Mg3Pt3Zn2 (Immm)

The starting structure is a calculated one from the Alexandria database (agm003328215).

Structure relaxed by r2SCAN in the program VASP. Relaxed separately: PBEsol (VASP) and the machine-learned potential SevenNet-0.

Computing times, on virtual CPUs of a shared AMD EPYC server
Method | k-points | One run
r2SCAN (VASP) | 10×10×10 | not given
r2SCAN (GPAW) | 10×10×10 | 34 min on 8 CPUs
PBEsol (VASP) | 10×10×10 | not given
TASK (VASP) | 10×10×10 | not given
HSE06 (VASP) | 8×8×8 | not given
SevenNet-0 | n/a | under 1 s on 1 CPU
One run is the wall time to compute the 8-atom cell from scratch, at fixed geometry with those k-points, plus any analysis of its bands, orbitals and charges, which differs between methods. HSE06 (VASP) takes its exact exchange from every second k-point along each axis.

The density of states is a broadened average over interpolated bands, and can be 20% or more from the value at the Fermi level itself. The k-mesh alone can make changes of about 3% in the density of states, so its trend here is hardly resolved.

The crystal is orthorhombic (Immm). Its primitive cell in extended XYZ format, in Å:
8
Lattice="0 -3.6328 0 -4.0592 0 0 2.0296 1.8164 -8.2323" pbc="T T T"
Mg 0 0 0
Mg -2.03 0 -2.04
Mg 0 -1.816 -6.192
Zn -2.03 -1.816 -4.107
Zn 0 0 -4.125
Pt -2.03 -1.816 0
Pt -2.03 0 -6.03
Pt 0 -1.816 -2.202

Property | r2SCAN | PBEsol | SevenNet-0
Formation energy (eV/atom) | −0.732 | −0.660 | −0.671
Volume per atom (Å³) | 15.17 | 15.04 | 15.61
Bulk modulus (GPa) | n/a | n/a | 118
Density of states at E_F (states/eV per atom) | 0.24 | 0.25 | n/a

It has no band gap in r2SCAN, and the states at the Fermi level are mainly Pt d and Pt p. It has none in HSE06 either.

At 0 K, SevenNet-0 finds no imaginary vibration in a supercell of 32 atoms.